Relaxed structures: CdHg4SeTe4

In CdHg4SeTe4, every Cd atom was replaced by Mg or Zn. Each began in the structure of CdHg4SeTe4, and the atoms and the lattice relaxed within its symmetry.

CdHg4SeTe4 (Imm2), relaxed in r2SCAN (VASP):
{"group": "Imm2", "cell": {"a": 4.616, "b": 4.617, "c": 32.201}, "sites": [["Cd", "2a", 0, 0, 0.4029], ["Hg", "2a", 0, 0, 0.005], ["Hg", "2a", 0, 0, 0.1971], ["Hg", "2a", 0, 0, 0.5948], ["Hg", "2a", 0, 0, 0.8001], ["Se", "2b", 0, 0.5, 0.5499], ["Te", "2b", 0, 0.5, 0.1458], ["Te", "2b", 0, 0.5, 0.3518], ["Te", "2b", 0, 0.5, 0.7487], ["Te", "2b", 0, 0.5, 0.9539]]}

CdHg4SeTe4 (Imm2), relaxed in PBEsol (VASP):
{"group": "Imm2", "cell": {"a": 4.576, "b": 4.578, "c": 31.886}, "sites": [["Cd", "2a", 0, 0, 0.4028], ["Hg", "2a", 0, 0, 0.0049], ["Hg", "2a", 0, 0, 0.1972], ["Hg", "2a", 0, 0, 0.5949], ["Hg", "2a", 0, 0, 0.8001], ["Se", "2b", 0, 0.5, 0.5499], ["Te", "2b", 0, 0.5, 0.1459], ["Te", "2b", 0, 0.5, 0.3517], ["Te", "2b", 0, 0.5, 0.7487], ["Te", "2b", 0, 0.5, 0.9538]]}

CdHg4SeTe4 (Imm2), relaxed in SOGGA (VASP):
{"group": "Imm2", "cell": {"a": 4.556, "b": 4.558, "c": 31.726}, "sites": [["Cd", "2a", 0, 0, 0.4028], ["Hg", "2a", 0, 0, 0.005], ["Hg", "2a", 0, 0, 0.1972], ["Hg", "2a", 0, 0, 0.5948], ["Hg", "2a", 0, 0, 0.8001], ["Se", "2b", 0, 0.5, 0.5499], ["Te", "2b", 0, 0.5, 0.1459], ["Te", "2b", 0, 0.5, 0.3516], ["Te", "2b", 0, 0.5, 0.7487], ["Te", "2b", 0, 0.5, 0.9539]]}

CdHg4SeTe4 (Imm2), relaxed in LDA (SIESTA):
{"group": "Imm2", "cell": {"a": 4.488, "b": 4.491, "c": 31.272}, "sites": [["Cd", "2b", 0, 0.5, 0.403], ["Hg", "2b", 0, 0.5, 0.0053], ["Hg", "2b", 0, 0.5, 0.197], ["Hg", "2b", 0, 0.5, 0.5947], ["Hg", "2b", 0, 0.5, 0.8], ["Se", "2a", 0, 0, 0.5502], ["Te", "2a", 0, 0, 0.1457], ["Te", "2a", 0, 0, 0.3514], ["Te", "2a", 0, 0, 0.7484], ["Te", "2a", 0, 0, 0.9544]]}

MgHg4SeTe4 (Imm2), relaxed in PBEsol (VASP):
{"group": "Imm2", "cell": {"a": 4.57, "b": 4.574, "c": 31.787}, "sites": [["Hg", "2a", 0, 0, 0.0042], ["Hg", "2a", 0, 0, 0.1975], ["Hg", "2a", 0, 0, 0.5946], ["Hg", "2a", 0, 0, 0.8008], ["Mg", "2a", 0, 0, 0.4028], ["Se", "2b", 0, 0.5, 0.5494], ["Te", "2b", 0, 0.5, 0.1459], ["Te", "2b", 0, 0.5, 0.3529], ["Te", "2b", 0, 0.5, 0.7492], ["Te", "2b", 0, 0.5, 0.9527]]}

MgHg4SeTe4 (Imm2), relaxed in SOGGA (VASP):
{"group": "Imm2", "cell": {"a": 4.55, "b": 4.555, "c": 31.651}, "sites": [["Hg", "2b", 0, 0.5, 0.0044], ["Hg", "2b", 0, 0.5, 0.1974], ["Hg", "2b", 0, 0.5, 0.5946], ["Hg", "2b", 0, 0.5, 0.8006], ["Mg", "2b", 0, 0.5, 0.4028], ["Se", "2a", 0, 0, 0.5496], ["Te", "2a", 0, 0, 0.1459], ["Te", "2a", 0, 0, 0.3526], ["Te", "2a", 0, 0, 0.7491], ["Te", "2a", 0, 0, 0.953]]}

MgHg4SeTe4 (Imm2), relaxed in LDA (SIESTA):
{"group": "Imm2", "cell": {"a": 4.493, "b": 4.499, "c": 31.101}, "sites": [["Hg", "2b", 0, 0.5, 0.0048], ["Hg", "2b", 0, 0.5, 0.197], ["Hg", "2b", 0, 0.5, 0.5944], ["Hg", "2b", 0, 0.5, 0.8005], ["Mg", "2b", 0, 0.5, 0.4031], ["Se", "2a", 0, 0, 0.5499], ["Te", "2a", 0, 0, 0.1456], ["Te", "2a", 0, 0, 0.3521], ["Te", "2a", 0, 0, 0.7487], ["Te", "2a", 0, 0, 0.9539]]}

ZnHg4SeTe4 (Imm2), relaxed in PBEsol (VASP):
{"group": "Imm2", "cell": {"a": 4.501, "b": 4.504, "c": 31.657}, "sites": [["Hg", "2a", 0, 0, 0.0003], ["Hg", "2a", 0, 0, 0.1988], ["Hg", "2a", 0, 0, 0.5933], ["Hg", "2a", 0, 0, 0.8047], ["Se", "2b", 0, 0.5, 0.5468], ["Te", "2b", 0, 0.5, 0.146], ["Te", "2b", 0, 0.5, 0.358], ["Te", "2b", 0, 0.5, 0.7518], ["Te", "2b", 0, 0.5, 0.9474], ["Zn", "2a", 0, 0, 0.4028]]}

ZnHg4SeTe4 (Imm2), relaxed in SOGGA (VASP):
{"group": "Imm2", "cell": {"a": 4.481, "b": 4.484, "c": 31.496}, "sites": [["Hg", "2b", 0, 0.5, 0.0003], ["Hg", "2b", 0, 0.5, 0.1988], ["Hg", "2b", 0, 0.5, 0.5933], ["Hg", "2b", 0, 0.5, 0.8047], ["Se", "2a", 0, 0, 0.5468], ["Te", "2a", 0, 0, 0.146], ["Te", "2a", 0, 0, 0.358], ["Te", "2a", 0, 0, 0.7519], ["Te", "2a", 0, 0, 0.9474], ["Zn", "2b", 0, 0.5, 0.4027]]}

ZnHg4SeTe4 (Imm2), relaxed in LDA (SIESTA):
{"group": "Imm2", "cell": {"a": 4.426, "b": 4.429, "c": 30.993}, "sites": [["Hg", "2a", 0, 0, 0.0007], ["Hg", "2a", 0, 0, 0.1986], ["Hg", "2a", 0, 0, 0.5933], ["Hg", "2a", 0, 0, 0.8045], ["Se", "2b", 0, 0.5, 0.5471], ["Te", "2b", 0, 0.5, 0.1459], ["Te", "2b", 0, 0.5, 0.3576], ["Te", "2b", 0, 0.5, 0.7515], ["Te", "2b", 0, 0.5, 0.9479], ["Zn", "2a", 0, 0, 0.4028]]}

MgHg4SeTe4 (Imm2), held on the lattice of CdHg4SeTe4, relaxed in r2SCAN (VASP):
{"group": "Imm2", "cell": {"a": 4.616, "b": 4.618, "c": 32.196}, "sites": [["Hg", "2b", 0, 0.5, 0.0038], ["Hg", "2b", 0, 0.5, 0.1976], ["Hg", "2b", 0, 0.5, 0.5944], ["Hg", "2b", 0, 0.5, 0.8013], ["Mg", "2b", 0, 0.5, 0.4029], ["Se", "2a", 0, 0, 0.5491], ["Te", "2a", 0, 0, 0.1458], ["Te", "2a", 0, 0, 0.3536], ["Te", "2a", 0, 0, 0.7495], ["Te", "2a", 0, 0, 0.9521]]}

MgHg4SeTe4 (Imm2), held on the lattice of CdHg4SeTe4, relaxed in PBEsol (VASP):
{"group": "Imm2", "cell": {"a": 4.576, "b": 4.577, "c": 31.884}, "sites": [["Hg", "2a", 0, 0, 0.0042], ["Hg", "2a", 0, 0, 0.1975], ["Hg", "2a", 0, 0, 0.5946], ["Hg", "2a", 0, 0, 0.8008], ["Mg", "2a", 0, 0, 0.4028], ["Se", "2b", 0, 0.5, 0.5494], ["Te", "2b", 0, 0.5, 0.1459], ["Te", "2b", 0, 0.5, 0.3528], ["Te", "2b", 0, 0.5, 0.7492], ["Te", "2b", 0, 0.5, 0.9527]]}

MgHg4SeTe4 (Imm2), held on the lattice of CdHg4SeTe4, relaxed in SOGGA (VASP):
{"group": "Imm2", "cell": {"a": 4.556, "b": 4.558, "c": 31.726}, "sites": [["Hg", "2b", 0, 0.5, 0.0044], ["Hg", "2b", 0, 0.5, 0.1974], ["Hg", "2b", 0, 0.5, 0.5946], ["Hg", "2b", 0, 0.5, 0.8007], ["Mg", "2b", 0, 0.5, 0.4028], ["Se", "2a", 0, 0, 0.5495], ["Te", "2a", 0, 0, 0.1459], ["Te", "2a", 0, 0, 0.3525], ["Te", "2a", 0, 0, 0.7491], ["Te", "2a", 0, 0, 0.953]]}

MgHg4SeTe4 (Imm2), held on the lattice of CdHg4SeTe4, relaxed in LDA (SIESTA):
{"group": "Imm2", "cell": {"a": 4.488, "b": 4.491, "c": 31.273}, "sites": [["Hg", "2b", 0, 0.5, 0.0048], ["Hg", "2b", 0, 0.5, 0.1971], ["Hg", "2b", 0, 0.5, 0.5945], ["Hg", "2b", 0, 0.5, 0.8004], ["Mg", "2b", 0, 0.5, 0.403], ["Se", "2a", 0, 0, 0.5499], ["Te", "2a", 0, 0, 0.1457], ["Te", "2a", 0, 0, 0.352], ["Te", "2a", 0, 0, 0.7486], ["Te", "2a", 0, 0, 0.9539]]}
